Relaxed structures: MgZnO2

A uniaxial stress strained MgZnO2 along [0001]. Positive strain is tensile. The atoms and the rest of the lattice relaxed, so that the only stress is the imposed one.

MgZnO2 (P3m1), +1.5% uniaxial strain along [0001], relaxed in r2SCAN (VASP):
{"group": "P3m1", "cell": {"a": 3.248, "c": 5.207}, "sites": [["Mg", "1a", 0, 0, 0.9978], ["O", "1a", 0, 0, 0.6165], ["O", "1b", "1/3", "2/3", 0.1095], ["Zn", "1b", "1/3", "2/3", 0.4912]]}

MgZnO2 (P3m1), +1.5% uniaxial strain along [0001], relaxed in vdW-DF-cx (SIESTA):
{"group": "P3m1", "cell": {"a": 3.29, "c": 5.2}, "sites": [["Mg", "1a", 0, 0, 0.0003], ["O", "1a", 0, 0, 0.6124], ["O", "1b", "1/3", "2/3", 0.1094], ["Zn", "1b", "1/3", "2/3", 0.4929]]}

MgZnO2 (P3m1), +3% uniaxial strain along [0001], relaxed in r2SCAN (VASP):
{"group": "P3m1", "cell": {"a": 3.233, "c": 5.284}, "sites": [["Mg", "1a", 0, 0, 0.9958], ["O", "1a", 0, 0, 0.6188], ["O", "1b", "1/3", "2/3", 0.1118], ["Zn", "1b", "1/3", "2/3", 0.4886]]}

MgZnO2 (P3m1), +3% uniaxial strain along [0001], relaxed in vdW-DF-cx (SIESTA):
{"group": "P3m1", "cell": {"a": 3.275, "c": 5.276}, "sites": [["Mg", "1a", 0, 0, 0.998], ["O", "1a", 0, 0, 0.6148], ["O", "1b", "1/3", "2/3", 0.1118], ["Zn", "1b", "1/3", "2/3", 0.4904]]}

MgZnO2 (P3m1), +4.5% uniaxial strain along [0001], relaxed in r2SCAN (VASP):
{"group": "P3m1", "cell": {"a": 3.219, "c": 5.361}, "sites": [["Mg", "1a", 0, 0, 0.9941], ["O", "1a", 0, 0, 0.6208], ["O", "1b", "1/3", "2/3", 0.1138], ["Zn", "1b", "1/3", "2/3", 0.4863]]}

MgZnO2 (P3m1), +4.5% uniaxial strain along [0001], relaxed in vdW-DF-cx (SIESTA):
{"group": "P3m1", "cell": {"a": 3.259, "c": 5.353}, "sites": [["Mg", "1a", 0, 0, 0.9958], ["O", "1a", 0, 0, 0.6171], ["O", "1b", "1/3", "2/3", 0.114], ["Zn", "1b", "1/3", "2/3", 0.4881]]}

MgZnO2 (P3m1), +4.5% uniaxial strain along [0001], other dimensions held, relaxed in r2SCAN (VASP):
{"group": "P3m1", "cell": {"a": 3.262, "c": 5.361}, "sites": [["Mg", "1a", 0, 0, 0.9955], ["O", "1a", 0, 0, 0.6188], ["O", "1b", "1/3", "2/3", 0.1126], ["Zn", "1b", "1/3", "2/3", 0.4882]]}

MgZnO2 (P3m1), +4.5% uniaxial strain along [0001], other dimensions held, relaxed in vdW-DF-cx (SIESTA):
{"group": "P3m1", "cell": {"a": 3.306, "c": 5.353}, "sites": [["Mg", "1a", 0, 0, 0.9975], ["O", "1a", 0, 0, 0.6151], ["O", "1b", "1/3", "2/3", 0.1126], ["Zn", "1b", "1/3", "2/3", 0.4898]]}
